Relaxed structures: InGa3TeSe3

In InGa3TeSe3, one In atom in 4 was replaced by Ge or Pb. All runs used one cell of 32 atoms, in which the atoms and the lattice relaxed.

InGa3TeSe3 (P3m1), relaxed in PBE+D3(BJ) (GPAW):
{"group": "P3m1", "cell": {"a": 3.908, "c": 16.291}, "sites": [["Ga", "1a", 0, 0, 0.9059], ["Ga", "1c", "2/3", "1/3", 0.4311], ["Ga", "1c", "2/3", "1/3", 0.5818], ["In", "1a", 0, 0, 0.0659], ["Se", "1b", "1/3", "2/3", 0.3621], ["Se", "1b", "1/3", "2/3", 0.6505], ["Se", "1c", "2/3", "1/3", 0.8369], ["Te", "1c", "2/3", "1/3", 0.1658]]}

Ge substituting for In in InGa3TeSe3 (P3m1), 1 in 4, relaxed in PBE+D3(BJ) (GPAW):
{"group": "P3m1", "cell": {"a": 7.804, "c": 16.209}, "sites": [["Ga", "1a", 0, 0, 0.9154], ["Ga", "1b", "1/3", "2/3", 0.4299], ["Ga", "1b", "1/3", "2/3", 0.5814], ["Ga", "3d", 0.0084, 0.5042, 0.9037], ["Ga", "3d", 0.335, 0.1675, 0.43], ["Ga", "3d", 0.3352, 0.1676, 0.582], ["Ge", "1a", 0, 0, 0.076], ["In", "3d", 0.02, 0.51, 0.0641], ["Se", "1b", "1/3", "2/3", 0.8294], ["Se", "1c", "2/3", "1/3", 0.3581], ["Se", "1c", "2/3", "1/3", 0.6529], ["Se", "3d", 0.1662, 0.3325, 0.3608], ["Se", "3d", 0.1667, 0.3333, 0.6503], ["Se", "3d", 0.3266, 0.1633, 0.8417], ["Te", "1b", "1/3", "2/3", 0.1766], ["Te", "3d", 0.3323, 0.1662, 0.1608]]}

Pb substituting for In in InGa3TeSe3 (P3m1), 1 in 4, spin-polarized, relaxed in PBE+D3(BJ) (GPAW):
{"group": "P3m1", "cell": {"a": 7.841, "c": 16.354}, "sites": [["Ga", "1a", 0, 0, 0.8931], ["Ga", "1b", "1/3", "2/3", 0.4315], ["Ga", "1b", "1/3", "2/3", 0.5821], ["Ga", "3d", 0.3317, 0.1658, 0.4315], ["Ga", "3d", 0.3322, 0.1661, 0.5818], ["Ga", "3d", 0.5025, 0.005, 0.9061], ["In", "3d", 0.5059, 0.0119, 0.0664], ["Pb", "1a", 0, 0, 0.068], ["Se", "1b", "1/3", "2/3", 0.842], ["Se", "1c", "2/3", "1/3", 0.3645], ["Se", "1c", "2/3", "1/3", 0.6487], ["Se", "3d", 0.1666, 0.3332, 0.6503], ["Se", "3d", 0.1668, 0.3336, 0.3626], ["Se", "3d", 0.3435, 0.1718, 0.8329], ["Te", "1b", "1/3", "2/3", 0.1567], ["Te", "3d", 0.3416, 0.1708, 0.1728]]}
